Relaxed structures: CrTiF5

In CrTiF5, every F atom was replaced by H, Cl or Br. Each began in the structure of CrTiF5, and the atoms and the lattice relaxed within its symmetry.

CrTiF5 (Immm), spin-polarized, unstable to distortion according to a learned potential, relaxed in PBEsol:
{"group": "Immm", "cell": {"a": 3.839, "b": 6.419, "c": 7.758}, "sites": [["Cr", "2a", 0, 0, 0], ["F", "2d", 0, 0.5, 0], ["F", "4h", 0, 0.3027, 0.5], ["F", "4i", 0, 0, 0.2512], ["Ti", "2c", 0, 0, 0.5]]}

CrTiH5 (Immm), spin-polarized, unstable to distortion according to a learned potential, relaxed in PBEsol:
{"group": "Immm", "cell": {"a": 3.346, "b": 5.21, "c": 6.954}, "sites": [["Cr", "2a", 0, 0, 0], ["H", "2d", 0, 0.5, 0], ["H", "4h", 0, 0.3465, 0.5], ["H", "4i", 0, 0, 0.2397], ["Ti", "2c", 0, 0, 0.5]]}

CrTiCl5 (Immm), spin-polarized, unstable to distortion according to a learned potential, relaxed in PBEsol:
{"group": "Immm", "cell": {"a": 4.586, "b": 7.776, "c": 9.397}, "sites": [["Cl", "2d", 0, 0.5, 0], ["Cl", "4h", 0, 0.3061, 0.5], ["Cl", "4i", 0, 0, 0.2472], ["Cr", "2a", 0, 0, 0], ["Ti", "2c", 0, 0, 0.5]]}

CrTiBr5 (Immm), spin-polarized, unstable to distortion according to a learned potential, relaxed in PBEsol:
{"group": "Immm", "cell": {"a": 4.856, "b": 8.274, "c": 10.027}, "sites": [["Br", "2d", 0, 0.5, 0], ["Br", "4h", 0, 0.3072, 0.5], ["Br", "4i", 0, 0, 0.2472], ["Cr", "2a", 0, 0, 0], ["Ti", "2c", 0, 0, 0.5]]}
